Relaxed structures: ScCuO2

In ScCuO2, one Sc atom in 8 was replaced by Ce or Gd. All runs used one cell of 32 atoms, in which the atoms and the lattice relaxed.

Ce substituting for Sc in ScCuO2 (P63/mmc), 1 in 8, spin-polarized, relaxed in PBEsol (our DFT code):
{"group": "P-3m1", "cell": {"a": 6.54, "c": 11.269}, "sites": [["Ce", "1a", 0, 0, 0], ["Cu", "2d", "1/3", "2/3", 0.7481], ["Cu", "6i", 0.173, 0.346, 0.2528], ["O", "2d", "1/3", "2/3", 0.5875], ["O", "2d", "1/3", "2/3", 0.9085], ["O", "6i", 0.1668, 0.3335, 0.4132], ["O", "6i", 0.1796, 0.3592, 0.0923], ["Sc", "1b", 0, 0, 0.5], ["Sc", "3e", 0, 0.5, 0], ["Sc", "3f", 0, 0.5, 0.5]]}

Ce substituting for Sc in ScCuO2 (P63/mmc), 1 in 8, spin-polarized, relaxed in r2SCAN (VASP):
{"group": "P-3m1", "cell": {"a": 6.589, "c": 11.381}, "sites": [["Ce", "1a", 0, 0, 0], ["Cu", "2d", "1/3", "2/3", 0.748], ["Cu", "6i", 0.1791, 0.3583, 0.2532], ["O", "2d", "1/3", "2/3", 0.5875], ["O", "2d", "1/3", "2/3", 0.9082], ["O", "6i", 0.1668, 0.3336, 0.4131], ["O", "6i", 0.1807, 0.3614, 0.0927], ["Sc", "1b", 0, 0, 0.5], ["Sc", "3e", 0, 0.5, 0], ["Sc", "3f", 0, 0.5, 0.5]]}

Ce substituting for Sc in ScCuO2 (P63/mmc), 1 in 8, spin-polarized, relaxed in HISS (our DFT code):
{"group": "P-3m1", "cell": {"a": 6.582, "c": 11.338}, "sites": [["Ce", "1a", 0, 0, 0], ["Cu", "2d", "1/3", "2/3", 0.7479], ["Cu", "6i", 0.1752, 0.3505, 0.253], ["O", "2d", "1/3", "2/3", 0.5867], ["O", "2d", "1/3", "2/3", 0.9085], ["O", "6i", 0.1667, 0.3334, 0.4136], ["O", "6i", 0.1815, 0.363, 0.0923], ["Sc", "1b", 0, 0, 0.5], ["Sc", "3e", 0, 0.5, 0], ["Sc", "3f", 0, 0.5, 0.5]]}

Gd substituting for Sc in ScCuO2 (P63/mmc), 1 in 8, spin-polarized, relaxed in PBEsol (our DFT code):
{"group": "P-3m1", "cell": {"a": 6.507, "c": 11.273}, "sites": [["Cu", "2d", "1/3", "2/3", 0.7485], ["Cu", "6i", 0.1793, 0.3586, 0.2525], ["Gd", "1a", 0, 0, 0], ["O", "2d", "1/3", "2/3", 0.5879], ["O", "2d", "1/3", "2/3", 0.9089], ["O", "6i", 0.1667, 0.3334, 0.4125], ["O", "6i", 0.1773, 0.3547, 0.0919], ["Sc", "1b", 0, 0, 0.5], ["Sc", "3e", 0, 0.5, 0], ["Sc", "3f", 0, 0.5, 0.5]]}

Gd substituting for Sc in ScCuO2 (P63/mmc), 1 in 8, spin-polarized, relaxed in r2SCAN (VASP):
{"group": "P-3m1", "cell": {"a": 6.549, "c": 11.39}, "sites": [["Cu", "2d", "1/3", "2/3", 0.7486], ["Cu", "6i", 0.178, 0.356, 0.2524], ["Gd", "1a", 0, 0, 0], ["O", "2d", "1/3", "2/3", 0.5881], ["O", "2d", "1/3", "2/3", 0.9088], ["O", "6i", 0.1668, 0.3336, 0.4123], ["O", "6i", 0.1772, 0.3543, 0.092], ["Sc", "1b", 0, 0, 0.5], ["Sc", "3e", 0, 0.5, 0], ["Sc", "3f", 0, 0.5, 0.5]]}

Gd substituting for Sc in ScCuO2 (P63/mmc), 1 in 8, spin-polarized, relaxed in HSE06 (our DFT code):
{"group": "P-3m1", "cell": {"a": 6.549, "c": 11.363}, "sites": [["Cu", "2d", "1/3", "2/3", 0.7485], ["Cu", "6i", 0.1735, 0.347, 0.2522], ["Gd", "1a", 0, 0, 0], ["O", "2d", "1/3", "2/3", 0.5874], ["O", "2d", "1/3", "2/3", 0.9094], ["O", "6i", 0.1667, 0.3334, 0.413], ["O", "6i", 0.1773, 0.3546, 0.0913], ["Sc", "1b", 0, 0, 0.5], ["Sc", "3e", 0, 0.5, 0], ["Sc", "3f", 0, 0.5, 0.5]]}

Gd substituting for Sc in ScCuO2 (P63/mmc), 1 in 8, spin-polarized, relaxed in HISS (our DFT code):
{"group": "P-3m1", "cell": {"a": 6.536, "c": 11.345}, "sites": [["Cu", "2d", "1/3", "2/3", 0.7486], ["Cu", "6i", 0.173, 0.346, 0.2522], ["Gd", "1a", 0, 0, 0], ["O", "2d", "1/3", "2/3", 0.5875], ["O", "2d", "1/3", "2/3", 0.9093], ["O", "6i", 0.1668, 0.3335, 0.4129], ["O", "6i", 0.1773, 0.3546, 0.0915], ["Sc", "1b", 0, 0, 0.5], ["Sc", "3e", 0, 0.5, 0], ["Sc", "3f", 0, 0.5, 0.5]]}
